Relaxed structures: FeRh2Co

One point defect at a time was put into FeRh2Co: Co vacancy; Rh vacancy (site 2 of 2). The perfect cell has 32 atoms. Its lattice was held, and the atoms relaxed.

FeRh2Co (I-4m2), spin-polarized, relaxed in r2SCAN (doubtful):
{"group": "I-4m2", "cell": {"a": 3.674, "c": 7.725}, "sites": [["Co", "2c", 0, 0.5, 0.25], ["Fe", "2a", 0, 0, 0], ["Rh", "2b", 0, 0, 0.5], ["Rh", "2d", 0, 0.5, 0.75]]}

A neutral Co vacancy in FeRh2Co (I-4m2), 32-atom cell, spin-polarized, relaxed in PBEsol:
{"group": "P-4m2", "cell": {"a": 7.279, "c": 7.386}, "sites": [["Co", "1b", 0.5, 0.5, 0], ["Co", "2g", 0, 0.5, 0.9998], ["Co", "4i", 0.2501, 0.2501, 0.5], ["Fe", "4j", 0, 0.2486, 0.2495], ["Fe", "4k", 0.2502, 0.5, 0.7499], ["Rh", "1c", 0.5, 0.5, 0.5], ["Rh", "1d", 0, 0, 0.5], ["Rh", "2g", 0, 0.5, 0.5026], ["Rh", "4h", 0.2479, 0.2479, 0], ["Rh", "4j", 0, 0.2479, 0.7525], ["Rh", "4k", 0.2488, 0.5, 0.2498]]}

A neutral Co vacancy in FeRh2Co (I-4m2), 32-atom cell, spin-polarized, relaxed in r2SCAN (doubtful):
{"group": "P-4m2", "cell": {"a": 7.348, "c": 7.725}, "sites": [["Co", "1b", 0.5, 0.5, 0], ["Co", "2g", 0, 0.5, 0.9986], ["Co", "4i", 0.2502, 0.2502, 0.5], ["Fe", "4j", 0, 0.2453, 0.2473], ["Fe", "4k", 0.2535, 0.5, 0.7497], ["Rh", "1c", 0.5, 0.5, 0.5], ["Rh", "1d", 0, 0, 0.5], ["Rh", "2g", 0, 0.5, 0.5055], ["Rh", "4h", 0.2466, 0.2466, 0], ["Rh", "4j", 0, 0.2514, 0.7515], ["Rh", "4k", 0.2467, 0.5, 0.2503]]}

A neutral Rh vacancy (site 2 of 2) in FeRh2Co (I-4m2), 32-atom cell, spin-polarized, relaxed in PBEsol:
{"group": "P-4m2", "cell": {"a": 7.279, "c": 7.386}, "sites": [["Co", "1c", 0.5, 0.5, 0.5], ["Co", "1d", 0, 0, 0.5], ["Co", "2g", 0, 0.5, 0.5095], ["Co", "4h", 0.2522, 0.2522, 0], ["Fe", "4j", 0, 0.2493, 0.7493], ["Fe", "4k", 0.2532, 0.5, 0.2439], ["Rh", "1a", 0, 0, 0], ["Rh", "2g", 0, 0.5, 0.9986], ["Rh", "4i", 0.2517, 0.2517, 0.5], ["Rh", "4j", 0, 0.252, 0.2509], ["Rh", "4k", 0.2597, 0.5, 0.7588]]}

A neutral Rh vacancy (site 2 of 2) in FeRh2Co (I-4m2), 32-atom cell, spin-polarized, relaxed in r2SCAN (doubtful):
{"group": "P-4m2", "cell": {"a": 7.348, "c": 7.725}, "sites": [["Co", "1c", 0.5, 0.5, 0.5], ["Co", "1d", 0, 0, 0.5], ["Co", "2g", 0, 0.5, 0.5128], ["Co", "4h", 0.2528, 0.2528, 0], ["Fe", "4j", 0, 0.2462, 0.7482], ["Fe", "4k", 0.2531, 0.5, 0.2482], ["Rh", "1a", 0, 0, 0], ["Rh", "2g", 0, 0.5, 0.996], ["Rh", "4i", 0.2514, 0.2514, 0.5], ["Rh", "4j", 0, 0.2548, 0.2501], ["Rh", "4k", 0.2575, 0.5, 0.7586]]}
